Relaxed structures: MgHgS2

Films of MgHgS2 with (010) faces were cut to different thicknesses. Each has the bulk's composition, and bare surfaces. Indices refer to the conventional cell of the ordered crystal (Pmc21). On the hexagonal axes of the simpler crystal in which Mg and Hg aren't told apart, (010) is of the type {10-10}. The in-plane lattice was held at the bulk's, and all atoms relaxed.

The (010) surface of MgHgS2 (Pmc21), 7.0 Å film, relaxed in HSE06 (VASP):
8
Lattice="6.6799 0 0 0 4.1174 0 0 0 17.5818" pbc="T T F"
S 2.562 2.059 6.298
Hg 0.296 2.059 7.101
Mg 3.211 0 7.406
S 5.678 0 7.807
S 2.338 0 9.775
Mg 6.551 0 10.176
Hg 3.636 2.059 10.48
S 5.902 2.059 11.284

The (010) surface of MgHgS2 (Pmc21), 7.0 Å film, relaxed in PBEsol (VASP):
8
Lattice="6.6516 0 0 0 4.1071 0 0 0 17.5818" pbc="T T F"
S 2.55 2.054 6.282
Hg 0.312 2.054 7.153
Mg 3.184 0 7.409
S 5.652 0 7.815
S 2.326 0 9.767
Mg 6.51 0 10.173
Hg 3.638 2.054 10.429
S 5.875 2.054 11.3

The (010) surface of MgHgS2 (Pmc21), 7.0 Å film, relaxed in r2SCAN (VASP):
8
Lattice="6.6894 0 0 0 4.1155 0 0 0 17.5818" pbc="T T F"
S 2.57 2.058 6.291
Hg 0.31 2.058 7.128
Mg 3.214 0 7.401
S 5.67 0 7.827
S 2.326 0 9.755
Mg 6.559 0 10.181
Hg 3.655 2.058 10.454
S 5.914 2.058 11.291

The (010) surface of MgHgS2 (Pmc21), 14.0 Å film, relaxed in HSE06 (VASP):
16
Lattice="6.6799 0 0 0 4.1174 0 0 0 24.589" pbc="T T F"
S 2.67 2.059 6.304
Hg 0.388 2.059 7.032
Mg 3.282 0 7.447
S 5.754 0 7.713
S 2.373 0 9.783
Mg 6.6 0 10.033
Hg 3.266 2.059 11.004
S 5.843 2.059 11.115
S 2.503 2.059 13.475
Hg 6.606 2.059 13.585
Mg 3.26 0 14.556
S 5.713 0 14.806
S 2.414 0 16.876
Mg 6.622 0 17.142
Hg 3.727 2.059 17.557
S 6.01 2.059 18.285

The (010) surface of MgHgS2 (Pmc21), 14.0 Å film, relaxed in PBEsol (VASP):
16
Lattice="6.6516 0 0 0 4.1071 0 0 0 24.589" pbc="T T F"
S 2.663 2.054 6.314
Hg 0.41 2.054 7.117
Mg 3.261 0 7.471
S 5.732 0 7.743
S 2.361 0 9.797
Mg 6.564 0 10.062
Hg 3.251 2.054 10.998
S 5.804 2.054 11.139
S 2.478 2.054 13.45
Hg 6.576 2.054 13.591
Mg 3.238 0 14.527
S 5.687 0 14.792
S 2.406 0 16.846
Mg 6.587 0 17.118
Hg 3.736 2.054 17.472
S 5.989 2.054 18.275

The (010) surface of MgHgS2 (Pmc21), 14.0 Å film, relaxed in r2SCAN (VASP):
16
Lattice="6.6894 0 0 0 4.1155 0 0 0 24.589" pbc="T T F"
S 2.679 2.058 6.301
Hg 0.403 2.058 7.062
Mg 3.288 0 7.445
S 5.749 0 7.732
S 2.361 0 9.767
Mg 6.604 0 10.042
Hg 3.277 2.058 10.987
S 5.856 2.058 11.121
S 2.511 2.058 13.468
Hg 6.622 2.058 13.602
Mg 3.26 0 14.547
S 5.706 0 14.822
S 2.404 0 16.857
Mg 6.632 0 17.144
Hg 3.748 2.058 17.527
S 6.024 2.058 18.288

The (010) surface of MgHgS2 (Pmc21), 21.0 Å film, relaxed in HSE06 (VASP):
24
Lattice="6.6799 0 0 0 4.1174 0 0 0 31.5962" pbc="T T F"
S 2.703 2.059 6.281
Hg 0.417 2.059 6.995
Mg 3.31 0 7.427
S 5.784 0 7.671
S 2.403 0 9.764
Mg 6.629 0 9.99
Hg 3.283 2.059 11
S 5.866 2.059 11.066
S 2.538 2.059 13.471
Hg 6.654 2.059 13.516
Mg 3.282 0 14.585
S 5.732 0 14.726
S 2.392 0 16.87
Mg 6.622 0 17.011
Hg 3.315 2.059 18.08
S 5.878 2.059 18.125
S 2.526 2.059 20.531
Hg 6.623 2.059 20.596
Mg 3.289 0 21.606
S 5.743 0 21.832
S 2.444 0 23.925
Mg 6.65 0 24.169
Hg 3.757 2.059 24.601
S 6.043 2.059 25.315

The (010) surface of MgHgS2 (Pmc21), 21.0 Å film, relaxed in PBEsol (VASP):
24
Lattice="6.6516 0 0 0 4.1071 0 0 0 31.5962" pbc="T T F"
S 2.701 2.054 6.321
Hg 0.444 2.054 7.109
Mg 3.292 0 7.48
S 5.765 0 7.727
S 2.393 0 9.808
Mg 6.595 0 10.046
Hg 3.267 2.054 11.024
S 5.828 2.054 11.115
S 2.517 2.054 13.475
Hg 6.625 2.054 13.546
Mg 3.262 0 14.58
S 5.707 0 14.733
S 2.381 0 16.863
Mg 6.587 0 17.016
Hg 3.299 2.054 18.051
S 5.843 2.054 18.122
S 2.502 2.054 20.481
Hg 6.593 2.054 20.573
Mg 3.269 0 21.55
S 5.719 0 21.788
S 2.439 0 23.869
Mg 6.618 0 24.116
Hg 3.769 2.054 24.487
S 6.027 2.054 25.276

The (010) surface of MgHgS2 (Pmc21), 21.0 Å film, relaxed in r2SCAN (VASP):
24
Lattice="6.6894 0 0 0 4.1155 0 0 0 31.5962" pbc="T T F"
S 2.715 2.058 6.28
Hg 0.435 2.058 7.024
Mg 3.318 0 7.427
S 5.78 0 7.69
S 2.392 0 9.751
Mg 6.633 0 10
Hg 3.292 2.058 10.989
S 5.878 2.058 11.072
S 2.548 2.058 13.47
Hg 6.671 2.058 13.53
Mg 3.283 0 14.58
S 5.727 0 14.741
S 2.382 0 16.855
Mg 6.628 0 17.017
Hg 3.326 2.058 18.066
S 5.892 2.058 18.126
S 2.533 2.058 20.524
Hg 6.636 2.058 20.607
Mg 3.288 0 21.596
S 5.737 0 21.845
S 2.436 0 23.906
Mg 6.663 0 24.169
Hg 3.779 2.058 24.572
S 6.06 2.058 25.317
